Orthorhombic YLu3Cu4C4 from first principles

This crystal was modelled from YCoC (P42/mmc) by replacing Co by Cu, then replacing 75% of the Y by Lu in an ordered pattern, then rearranging the Lu and Y atoms into a pattern of space group Cmmm.

Our DFT code relaxed the cell in r2SCAN, with our DFT code's soft PAW datasets, plane waves to 500 eV, Gaussian smearing of 0.02 eV. A copy was also relaxed with PBEsol (our DFT code) and the machine-learned potential SevenNet-l3i5.

Computing times, on virtual CPUs of a shared AMD EPYC server
Method | k-points | One run
r2SCAN (our DFT code) | 3×3×3 | 74 s on 2 CPUs
r2SCAN (GPAW) | 3×3×3 | not given
PBEsol (our DFT code) | 3×3×3 | 67 s on 1 CPU
r2SCAN+D3(BJ) (our DFT code) | 3×3×3 | 40 s on 1 CPU
HISS (our DFT code) | 2×2×2 | 74 s on 2 CPUs
HSE06 (VASP) | 2×2×2 | not given
SevenNet-l3i5 | n/a | under 1 s on 1 CPU
One run is the wall time to compute the 24-atom cell from scratch, at fixed geometry with those k-points, plus any analysis of its bands, orbitals and charges, which differs between methods.

The formation energy's elemental references include diamond-cubic C.

Orthorhombic, Cmmm (No. 65), with a = 7.431 Å, b = 13.070 Å, c = 7.433 Å
C 4f (1/4, 1/4, 1/2), 4e (1/4, 1/4, 0), 4l (0, 1/2, 0.250), 4k (0, 0, 0.258)
Cu 8m (1/4, 1/4, 0.250), 8o (0.250, 0, 0.254)
Lu 4i (0, 0.3754, 0), 4j (0, 0.1252, 1/2), 4j (0, 0.3748, 1/2)
Y 4i (0, 0.1247, 0)

Y has 4 C at 2.48 to 2.52 Å; Lu has 4 C at 2.43 to 2.48 Å.

Property | r2SCAN | PBEsol | SevenNet-l3i5
Formation energy (eV/atom) | −0.321 | −0.208 | −0.277
Volume per atom (Å³) | 15.04 | 14.69 | 15.49
Bulk modulus (GPa) | n/a | 132 | 131
Shear modulus (GPa) | n/a | 60 | 50
Debye temperature from elasticity (K) | n/a | 357 | 331

It has no band gap in r2SCAN.

At 0 K, PBEsol finds no imaginary vibration at the zone centre. In r2SCAN another ordering, of space group Pmm2, lies 2 meV/atom lower.